Relaxed structures: NdMn2Si2

A uniaxial stress strained NdMn2Si2 along [110]. Positive strain is tensile. The atoms and the rest of the lattice relaxed, so that the only stress is the imposed one.

NdMn2Si2 (I4/mmm), +0.75% uniaxial strain along [110], spin-polarized, relaxed in PBEsol (VASP):
{"group": "Fmmm", "cell": {"a": 5.48, "b": 5.518, "c": 10.416}, "sites": [["Mn", "8f", 0.25, 0.25, 0.25], ["Nd", "4a", 0, 0, 0], ["Si", "8i", 0, 0, 0.3762]]}

NdMn2Si2 (I4/mmm), +1.5% uniaxial strain along [110], spin-polarized, relaxed in PBEsol (VASP):
{"group": "Fmmm", "cell": {"a": 5.483, "b": 5.559, "c": 10.377}, "sites": [["Mn", "8f", 0.25, 0.25, 0.25], ["Nd", "4a", 0, 0, 0], ["Si", "8i", 0, 0, 0.3759]]}

NdMn2Si2 (I4/mmm), +2.25% uniaxial strain along [110], spin-polarized, relaxed in PBEsol (VASP):
{"group": "Fmmm", "cell": {"a": 5.486, "b": 5.6, "c": 10.339}, "sites": [["Mn", "8f", 0.25, 0.25, 0.25], ["Nd", "4a", 0, 0, 0], ["Si", "8i", 0, 0, 0.3755]]}

NdMn2Si2 (I4/mmm), +2.25% uniaxial strain along [110], spin-polarized, relaxed in r2SCAN+rVV10 (our DFT code):
{"group": "Fmmm", "cell": {"a": 5.573, "b": 5.682, "c": 10.473}, "sites": [["Mn", "8f", 0.25, 0.25, 0.25], ["Nd", "4a", 0, 0, 0], ["Si", "8i", 0, 0, 0.3795]]}

NdMn2Si2 (I4/mmm), +2.25% uniaxial strain along [110], other dimensions held, spin-polarized, relaxed in PBEsol (VASP):
{"group": "Fmmm", "cell": {"a": 5.477, "b": 5.6, "c": 10.454}, "sites": [["Mn", "8f", 0.25, 0.25, 0.25], ["Nd", "4a", 0, 0, 0], ["Si", "8i", 0, 0, 0.3754]]}
